Orthorhombic Gd3Pt4Al2Ge2 from first principles

The starting structure is that of Ba3Pt4Al4 (Cmcm), with Ba replaced by Gd, and the Al on one of its sites replaced by Ge.

Method
VASP relaxed the atoms and the lattice in PBE+U, with PBE PAW potentials (Al, Ge_d, Gd, Pt), a 520 eV cutoff, Gaussian smearing of 0.1 eV, U = 6 eV on Gd f and 4×4×3 k-points along the computed cell's own vectors. The spins are collinear and spin–orbit coupling is left out, so no moment has an orbital part. An atom's moment is the part within a sphere round it, so the atoms' moments needn't add up to the cell's. In a test, a search of spin orders like the one below ended with antiparallel spins for three in four known antiferromagnets, and with parallel ones for seven in eight ferromagnets.

Computing times, on virtual CPUs of a shared server
Method | k-points | Work | Runs | Total CPU time
PBE+U (VASP) | 4×4×3 | 1 cell of 22 atoms, relaxed | 4 | 22 h
A total includes any relaxation, mostly from another method's geometry, and further runs for band edges, spin states, other properties or references, whose cells and meshes can differ.

The PBE+U formation energy is against the pure elements, each relaxed by the same method, and has no fitted corrections. In a test on known compounds, such values lay typically 0.05 eV per atom from measured enthalpies, and over 0.18 in one case of ten. It doesn't show whether the crystal is stable against other compounds.

Results
Net spin moment of the 22-atom cell: PBE+U gives 43.41 μB
Formation energy: PBE+U gives −0.875 eV/atom
Volume: PBE+U gives 20.45 Å³ per atom

In PBE+U the state given has parallel spins, and no gap or one of under 0.1 eV. Its spins started with sizes of 7 μB on Gd. The crystal was first relaxed from a start with parallel spins, and two other patterns of signs were then tried at that geometry. The first state is the one given. The nearest other had antiparallel spins that don't cancel, with a net moment of 29.14 μB for this cell, and lay within 1 meV per atom of Gd of it, above or below. So small a difference leaves the true order open. The relaxation kept the symmetry of the atoms and their starting spins. Any distortions of under 0.02 Å were then averaged out.

Structure
The crystal is orthorhombic (Cmcm). Its 22-atom cell in fractional coordinates:
a, b, c = 6.762, 6.762, 10.814 Å; α, β, γ = 90°, 90°, 65.45°
Al 0.1429 0.5935 0.25
Al 0.5935 0.1429 0.75
Al 0.8571 0.4065 0.75
Al 0.4065 0.8571 0.25
Ge 0.5445 0.4555 0.3874
Ge 0.4555 0.5445 0.6126
Ge 0.5445 0.4555 0.1126
Ge 0.4555 0.5445 0.8874
Gd 0.231 0.231 0.5
Gd 0.231 0.231 0
Gd 0.769 0.769 0.5
Gd 0.769 0.769 0
Gd 0.9032 0.0968 0.25
Gd 0.0968 0.9032 0.75
Pt 0.7957 0.5647 0.25
Pt 0.5647 0.7957 0.75
Pt 0.2043 0.4353 0.75
Pt 0.4353 0.2043 0.25
Pt 0.8058 0.1942 0.9444
Pt 0.1942 0.8058 0.0556
Pt 0.8058 0.1942 0.5556
Pt 0.1942 0.8058 0.4444

Spin moments in μB, in the same order of atoms:
PBE+U: −0.01 −0.01 −0.01 −0.01 −0.02 −0.02 −0.02 −0.02 6.96 6.96 6.96 6.96 6.90 6.90 −0.03 −0.03 −0.03 −0.03 −0.03 −0.03 −0.03 −0.03